Y2Co3Ge (R-3m)

This crystal was modelled from Y2Rh3Ge (R-3m) by replacing Rh by Co.

We optimised the atoms and lattice with plane-wave r2SCAN in our DFT code, keeping the symmetry. For comparison we relaxed it with the hybrid HSE06 (our DFT code), PBEsol (our DFT code) and the machine-learned potential PET-OMat-S.

Computing times, on virtual CPUs of a shared AMD EPYC server
Method | k-points | One run
r2SCAN (our DFT code) | 8×8×8 | 30 s on 1 CPU
r2SCAN (VASP) | 8×8×8 | not given
PBEsol (our DFT code) | 8×8×8 | 27 s on 1 CPU
MS2 (GPAW) | 8×8×8 | not given
HSE06 (our DFT code) | 7×7×7 | 66 s on 4 CPUs
HSE12 (our DFT code) | 7×7×7 | 85 s on 4 CPUs
PET-OMat-S | n/a | 1 s on 1 CPU
PBEsol+DMFT (w2dynamics) | 10×10×10 | not given
One run is the wall time to compute the 6-atom cell from scratch, at fixed geometry with those k-points, plus any analysis of its bands, orbitals and charges, which differs between methods. DMFT's k-points and times are for primitive cells, which can have fewer atoms, and one run covers its bands and all the iterations of its loop.

The properties listed below are for a state with no moment on Co. HSE06 tends to make a metal's bands too wide and its moments too large, so a GGA is often nearer to measurement. The density of states is a broadened average over interpolated bands, and can be 20% or more from the value at the Fermi level itself.

The crystal is trigonal (R-3m). Its primitive cell in JSON:
{"lattice_angstrom": [[2.623, 1.5144, 3.8948], [-2.623, 1.5144, 3.8948], [0.0, -3.0288, 3.8948]], "species": ["Ge", "Y", "Y", "Co", "Co", "Co"], "fractional": [[0.0, 0.0, 0.0], [0.3739, 0.3739, 0.3739], [0.6261, 0.6261, 0.6261], [0.0, 0.0, 0.5], [0.5, 0.0, 0.0], [0.0, 0.5, 0.0]]}

Property | r2SCAN | HSE06 | PBEsol | PET-OMat-S
Formation energy (eV/atom) | −0.216 | −0.037 | −0.397 | −0.367
Volume per atom (Å³) | 15.47 | 15.37 | 15.12 | 15.81
Bulk modulus (GPa) | n/a | 131 | 138 | 119
Density of states within 0.4 eV of E_F (states/eV per atom) | 1.05 | 0.49 | 1.12 | n/a
Shear modulus (GPa) | n/a | 47 | 50 | 44
Debye temperature from elasticity (K) | n/a | 334 | 342 | 323

It has no band gap in r2SCAN, and the states at the Fermi level are mainly Co d. It has none in HSE06 or HSE12 either. Dynamical mean-field theory (PBEsol+DMFT in w2dynamics; U = 7.3 eV and J = 0.88 eV on Co d) describes the paramagnet at 600 K. Such results depend on U and J. The paramagnet is a Fermi liquid. It has a mass enhancement of 1.4 and no large unscreened d moment.

At 0 K, r2SCAN finds no imaginary vibration at the zone centre, though local-orbital PBEsol in the program CP2K finds a vibration that is very soft or unstable.